Relaxed structures: K2Rh2SeS3

Superlattices of K2Rh2SeS3 and K2Al2SeS3 were built with (001) interfaces. Each has n planes of Rh and then n of Al, and n was varied. Indices refer to the conventional cell of the ordered crystal (Cm). Each stands free: its atoms and lattice relaxed, so the two kinds of layer share one in-plane lattice. The two pure crystals are given unstrained, in the same structure.

K2AlRhSeS3 (Cm), 1 + 1 superlattice, relaxed in PBEsol:
{"group": "Cm", "cell": {"a": 15.606, "b": 3.662, "c": 6.292, "beta": 113.54}, "sites": [["Al", "2a", 0.252, 0, 0.2433], ["K", "2a", 0.4964, 0, 0.505], ["K", "2a", 0.4978, 0.5, 0.9926], ["Rh", "2a", 0.2529, 0.5, 0.7572], ["S", "2a", 0.163, 0.5, 0.9898], ["S", "2a", 0.3366, 0, 0.999], ["S", "2a", 0.3384, 0.5, 0.5105], ["Se", "2a", 0.1628, 0, 0.5027]]}

K2AlRhSeS3 (Cm), 1 + 1 superlattice, relaxed in r2SCAN:
{"group": "Cm", "cell": {"a": 15.776, "b": 3.679, "c": 6.332, "beta": 113.45}, "sites": [["Al", "2a", 0.252, 0, 0.243], ["K", "2a", 0.4971, 0, 0.5063], ["K", "2a", 0.4973, 0.5, 0.9918], ["Rh", "2a", 0.2526, 0.5, 0.7564], ["S", "2a", 0.1632, 0.5, 0.9919], ["S", "2a", 0.3372, 0, 0.0026], ["S", "2a", 0.3382, 0.5, 0.508], ["Se", "2a", 0.1623, 0, 0.5]]}

K2AlRhSeS3 (Cm), 2 + 2 superlattice, relaxed in HSE06:
{"group": "Cm", "cell": {"a": 15.751, "b": 3.678, "c": 12.611, "beta": 113.2}, "sites": [["Al", "2a", 0.2489, 0, 0.122], ["Al", "2a", 0.2552, 0.5, 0.3795], ["K", "2a", 0.0051, 0, 0.4974], ["K", "2a", 0.4943, 0, 0.7505], ["K", "2a", 0.4945, 0, 0.2507], ["K", "2a", 0.4946, 0.5, 0.9945], ["Rh", "2a", 0.2515, 0.5, 0.879], ["Rh", "2a", 0.2535, 0, 0.6239], ["S", "2a", 0.1626, 0.5, 0.9961], ["S", "2a", 0.1719, 0.5, 0.5038], ["S", "2a", 0.3313, 0.5, 0.7494], ["S", "2a", 0.3345, 0, 0.0006], ["S", "2a", 0.3392, 0.5, 0.2531], ["S", "2a", 0.3423, 0, 0.5036], ["Se", "2a", 0.1545, 0, 0.2458], ["Se", "2a", 0.166, 0, 0.75]]}

K2AlRhSeS3 (Cm), 2 + 2 superlattice, relaxed in PBEsol:
{"group": "Cm", "cell": {"a": 15.586, "b": 3.672, "c": 12.562, "beta": 113.35}, "sites": [["Al", "2a", 0.2441, 0, 0.6206], ["Al", "2a", 0.2515, 0.5, 0.8777], ["K", "2a", 0.0056, 0.5, 0.7494], ["K", "2a", 0.0058, 0.5, 0.2492], ["K", "2a", 0.006, 0, 0.006], ["K", "2a", 0.4942, 0.5, 0.5024], ["Rh", "2a", 0.2462, 0.5, 0.3764], ["Rh", "2a", 0.2485, 0, 0.1207], ["S", "2a", 0.1564, 0.5, 0.4954], ["S", "2a", 0.1594, 0, 0.7465], ["S", "2a", 0.1657, 0.5, 0.0004], ["S", "2a", 0.1695, 0, 0.2508], ["S", "2a", 0.3277, 0, 0.4955], ["S", "2a", 0.3384, 0, 0.0045], ["Se", "2a", 0.334, 0.5, 0.25], ["Se", "2a", 0.347, 0.5, 0.7544]]}

K2AlRhSeS3 (Cm), 2 + 2 superlattice, relaxed in r2SCAN:
{"group": "Cm", "cell": {"a": 15.75, "b": 3.689, "c": 12.642, "beta": 113.27}, "sites": [["Al", "2a", 0.2486, 0, 0.1221], ["Al", "2a", 0.2556, 0.5, 0.3793], ["K", "2a", 0.0055, 0, 0.4968], ["K", "2a", 0.4943, 0.5, 0.9946], ["K", "2a", 0.4944, 0, 0.7508], ["K", "2a", 0.4948, 0, 0.2513], ["Rh", "2a", 0.2513, 0.5, 0.879], ["Rh", "2a", 0.2536, 0, 0.6238], ["S", "2a", 0.1617, 0.5, 0.9964], ["S", "2a", 0.1714, 0.5, 0.5028], ["S", "2a", 0.3321, 0.5, 0.75], ["S", "2a", 0.335, 0, 0.0015], ["S", "2a", 0.3396, 0.5, 0.2532], ["S", "2a", 0.3433, 0, 0.5034], ["Se", "2a", 0.1539, 0, 0.2457], ["Se", "2a", 0.165, 0, 0.7493]]}

K2Al2SeS3 (Cm), relaxed in PBEsol:
{"group": "Cm", "cell": {"a": 15.893, "b": 3.643, "c": 6.302, "beta": 113.27}, "sites": [["Al", "2a", 0.2515, 0, 0.2461], ["Al", "2a", 0.2525, 0.5, 0.7585], ["K", "2a", 0.0004, 0, 0.9923], ["K", "2a", 0.4956, 0, 0.5026], ["S", "2a", 0.1629, 0.5, 0.9951], ["S", "2a", 0.3395, 0.5, 0.5067], ["S", "2a", 0.3422, 0, 0.0082], ["Se", "2a", 0.1554, 0, 0.4905]]}

K2Al2SeS3 (Cm), relaxed in r2SCAN:
{"group": "Cm", "cell": {"a": 16.016, "b": 3.661, "c": 6.334, "beta": 113.2}, "sites": [["Al", "2a", 0.2516, 0, 0.2461], ["Al", "2a", 0.2523, 0.5, 0.7584], ["K", "2a", 0.0003, 0, 0.9919], ["K", "2a", 0.4958, 0, 0.5032], ["S", "2a", 0.1637, 0.5, 0.9959], ["S", "2a", 0.3389, 0.5, 0.5061], ["S", "2a", 0.3414, 0, 0.0075], ["Se", "2a", 0.156, 0, 0.491]]}
